Relaxed structures: Mg2OS

In Mg2OS, a fraction x of the Mg atoms was replaced by Zn. Every composition used one cell of 8 atoms with 4 of these sites, and the atoms and the lattice relaxed.

Mg2OS (Pmmn), relaxed in LDA (our DFT code):
{"group": "Pmmn", "origin": 2, "cell": {"a": 3.476, "b": 3.958, "c": 7.755}, "sites": [["Mg", "2a", 0.25, 0.25, 0.8409], ["Mg", "2b", 0.25, 0.75, 0.5589], ["O", "2a", 0.25, 0.25, 0.5816], ["S", "2a", 0.25, 0.25, 0.1643]]}

Mg2OS (Pmmn), relaxed in r2SCAN+rVV10 (VASP):
{"group": "Pmmn", "origin": 2, "cell": {"a": 3.508, "b": 3.982, "c": 7.836}, "sites": [["Mg", "2a", 0.25, 0.25, 0.8405], ["Mg", "2b", 0.25, 0.75, 0.5585], ["O", "2a", 0.25, 0.25, 0.5816], ["S", "2a", 0.25, 0.25, 0.1639]]}

Mg2OS (Pmmn), relaxed in mBEEF (VASP):
{"group": "Pmmn", "origin": 2, "cell": {"a": 3.517, "b": 3.976, "c": 7.852}, "sites": [["Mg", "2a", 0.25, 0.25, 0.8407], ["Mg", "2b", 0.25, 0.75, 0.5584], ["O", "2a", 0.25, 0.25, 0.5817], ["S", "2a", 0.25, 0.25, 0.1629]]}

Mg2OS (Pmmn), relaxed in HISS (our DFT code):
{"group": "Pmmn", "origin": 2, "cell": {"a": 3.52, "b": 3.978, "c": 7.841}, "sites": [["Mg", "2a", 0.25, 0.25, 0.8403], ["Mg", "2b", 0.25, 0.75, 0.5568], ["O", "2a", 0.25, 0.25, 0.5815], ["S", "2a", 0.25, 0.25, 0.1635]]}

Mg3ZnO2S2 (Pmm2), unstable to distortion according to a learned potential, relaxed in PBEsol (VASP):
{"group": "Pmm2", "cell": {"a": 3.514, "b": 4.006, "c": 7.695}, "sites": [["Mg", "1b", 0, 0.5, 0.4322], ["Mg", "1c", 0.5, 0, 0.5568], ["Mg", "1d", 0.5, 0.5, 0.8443], ["O", "1a", 0, 0, 0.4197], ["O", "1d", 0.5, 0.5, 0.5827], ["S", "1a", 0, 0, 0.8452], ["S", "1d", 0.5, 0.5, 0.1664], ["Zn", "1a", 0, 0, 0.1529]]}

Mg3ZnO2S2 (Pmm2), unstable to distortion according to a learned potential, relaxed in r2SCAN (our DFT code):
{"group": "Pmm2", "cell": {"a": 3.528, "b": 4.004, "c": 7.727}, "sites": [["Mg", "1b", 0, 0.5, 0.4334], ["Mg", "1c", 0.5, 0, 0.5559], ["Mg", "1d", 0.5, 0.5, 0.8435], ["O", "1a", 0, 0, 0.4196], ["O", "1d", 0.5, 0.5, 0.5824], ["S", "1a", 0, 0, 0.845], ["S", "1d", 0.5, 0.5, 0.1664], ["Zn", "1a", 0, 0, 0.1539]]}

Mg3ZnO2S2 (Pmm2), unstable to distortion according to a learned potential, relaxed in LDA (our DFT code):
{"group": "Pmm2", "cell": {"a": 3.474, "b": 3.961, "c": 7.612}, "sites": [["Mg", "1b", 0, 0.5, 0.4321], ["Mg", "1c", 0.5, 0, 0.557], ["Mg", "1d", 0.5, 0.5, 0.8438], ["O", "1a", 0, 0, 0.4194], ["O", "1d", 0.5, 0.5, 0.5822], ["S", "1a", 0, 0, 0.8453], ["S", "1d", 0.5, 0.5, 0.1664], ["Zn", "1a", 0, 0, 0.1538]]}

Mg3ZnO2S2 (Pmm2), unstable to distortion according to a learned potential, relaxed in mBEEF (VASP):
{"group": "Pmm2", "cell": {"a": 3.536, "b": 3.992, "c": 7.734}, "sites": [["Mg", "1b", 0, 0.5, 0.4341], ["Mg", "1c", 0.5, 0, 0.5558], ["Mg", "1d", 0.5, 0.5, 0.8428], ["O", "1a", 0, 0, 0.4214], ["O", "1d", 0.5, 0.5, 0.5821], ["S", "1a", 0, 0, 0.8442], ["S", "1d", 0.5, 0.5, 0.1654], ["Zn", "1a", 0, 0, 0.1542]]}

Mg3ZnO2S2 (Pmm2), unstable to distortion according to a learned potential, relaxed in HISS (our DFT code):
{"group": "Pmm2", "cell": {"a": 3.525, "b": 3.99, "c": 7.697}, "sites": [["Mg", "1b", 0, 0.5, 0.4353], ["Mg", "1c", 0.5, 0, 0.5541], ["Mg", "1d", 0.5, 0.5, 0.8434], ["O", "1a", 0, 0, 0.4193], ["O", "1d", 0.5, 0.5, 0.5824], ["S", "1a", 0, 0, 0.8451], ["S", "1d", 0.5, 0.5, 0.1665], ["Zn", "1a", 0, 0, 0.1539]]}

MgZn3O2S2 (Pmm2), unstable to distortion according to a learned potential, relaxed in HSE06 (our DFT code):
{"group": "Pmm2", "cell": {"a": 3.549, "b": 4.038, "c": 7.57}, "sites": [["Mg", "1b", 0, 0.5, 0.4383], ["O", "1a", 0, 0, 0.4167], ["O", "1d", 0.5, 0.5, 0.5822], ["S", "1a", 0, 0, 0.8404], ["S", "1d", 0.5, 0.5, 0.1586], ["Zn", "1a", 0, 0, 0.1499], ["Zn", "1c", 0.5, 0, 0.5644], ["Zn", "1d", 0.5, 0.5, 0.8495]]}

MgZn3O2S2 (Pmm2), unstable to distortion according to a learned potential, relaxed in PBEsol (VASP):
{"group": "Pmm2", "cell": {"a": 3.519, "b": 4.043, "c": 7.508}, "sites": [["Mg", "1b", 0, 0.5, 0.4357], ["O", "1a", 0, 0, 0.4166], ["O", "1d", 0.5, 0.5, 0.5822], ["S", "1a", 0, 0, 0.8394], ["S", "1d", 0.5, 0.5, 0.1571], ["Zn", "1a", 0, 0, 0.1487], ["Zn", "1c", 0.5, 0, 0.5702], ["Zn", "1d", 0.5, 0.5, 0.8501]]}

MgZn3O2S2 (Pmm2), unstable to distortion according to a learned potential, relaxed in r2SCAN (our DFT code):
{"group": "Pmm2", "cell": {"a": 3.542, "b": 4.036, "c": 7.544}, "sites": [["Mg", "1b", 0, 0.5, 0.4368], ["O", "1a", 0, 0, 0.4165], ["O", "1d", 0.5, 0.5, 0.5825], ["S", "1a", 0, 0, 0.8402], ["S", "1d", 0.5, 0.5, 0.1582], ["Zn", "1a", 0, 0, 0.1495], ["Zn", "1c", 0.5, 0, 0.5664], ["Zn", "1d", 0.5, 0.5, 0.8497]]}

MgZn3O2S2 (Pmm2), unstable to distortion according to a learned potential, relaxed in LDA (our DFT code):
{"group": "Pmm2", "cell": {"a": 3.474, "b": 3.988, "c": 7.429}, "sites": [["Mg", "1b", 0, 0.5, 0.4354], ["O", "1a", 0, 0, 0.417], ["O", "1d", 0.5, 0.5, 0.5821], ["S", "1a", 0, 0, 0.8399], ["S", "1d", 0.5, 0.5, 0.157], ["Zn", "1a", 0, 0, 0.1498], ["Zn", "1c", 0.5, 0, 0.5696], ["Zn", "1d", 0.5, 0.5, 0.8492]]}

MgZn3O2S2 (Pmm2), unstable to distortion according to a learned potential, relaxed in HISS (our DFT code):
{"group": "Pmm2", "cell": {"a": 3.542, "b": 4.024, "c": 7.522}, "sites": [["Mg", "1b", 0, 0.5, 0.4387], ["O", "1a", 0, 0, 0.4165], ["O", "1d", 0.5, 0.5, 0.5828], ["S", "1a", 0, 0, 0.841], ["S", "1d", 0.5, 0.5, 0.1588], ["Zn", "1a", 0, 0, 0.1498], ["Zn", "1c", 0.5, 0, 0.5627], ["Zn", "1d", 0.5, 0.5, 0.8497]]}

Zn2OS (Pmmn), unstable to distortion according to a learned potential, relaxed in PBEsol (VASP) (doubtful: two programs disagree under PBEsol):
{"group": "Pmmn", "origin": 2, "cell": {"a": 3.511, "b": 4.066, "c": 7.493}, "sites": [["O", "2a", 0.25, 0.25, 0.5839], ["S", "2a", 0.25, 0.25, 0.16], ["Zn", "2a", 0.25, 0.25, 0.8517], ["Zn", "2b", 0.25, 0.75, 0.5711]]}

Zn2OS (Pmmn), unstable to distortion according to a learned potential, relaxed in LDA (our DFT code):
{"group": "Pmmn", "origin": 2, "cell": {"a": 3.466, "b": 4.002, "c": 7.418}, "sites": [["O", "2a", 0.25, 0.25, 0.5834], ["S", "2a", 0.25, 0.25, 0.1597], ["Zn", "2a", 0.25, 0.25, 0.8506], ["Zn", "2b", 0.25, 0.75, 0.5709]]}

Zn2OS (Pmmn), unstable to distortion according to a learned potential, relaxed in r2SCAN+rVV10 (VASP):
{"group": "Pmmn", "origin": 2, "cell": {"a": 3.53, "b": 4.04, "c": 7.538}, "sites": [["O", "2a", 0.25, 0.25, 0.5851], ["S", "2a", 0.25, 0.25, 0.1604], ["Zn", "2a", 0.25, 0.25, 0.8523], ["Zn", "2b", 0.25, 0.75, 0.5679]]}

Zn2OS (Pmmn), unstable to distortion according to a learned potential, relaxed in mBEEF (VASP):
{"group": "Pmmn", "origin": 2, "cell": {"a": 3.59, "b": 4.07, "c": 7.566}, "sites": [["O", "2a", 0.25, 0.25, 0.5825], ["S", "2a", 0.25, 0.25, 0.1582], ["Zn", "2a", 0.25, 0.25, 0.8491], ["Zn", "2b", 0.25, 0.75, 0.568]]}

Zn2OS (Pmmn), unstable to distortion according to a learned potential, relaxed in HISS (our DFT code):
{"group": "Pmmn", "origin": 2, "cell": {"a": 3.542, "b": 4.028, "c": 7.536}, "sites": [["O", "2a", 0.25, 0.25, 0.5846], ["S", "2a", 0.25, 0.25, 0.1593], ["Zn", "2a", 0.25, 0.25, 0.851], ["Zn", "2b", 0.25, 0.75, 0.5642]]}
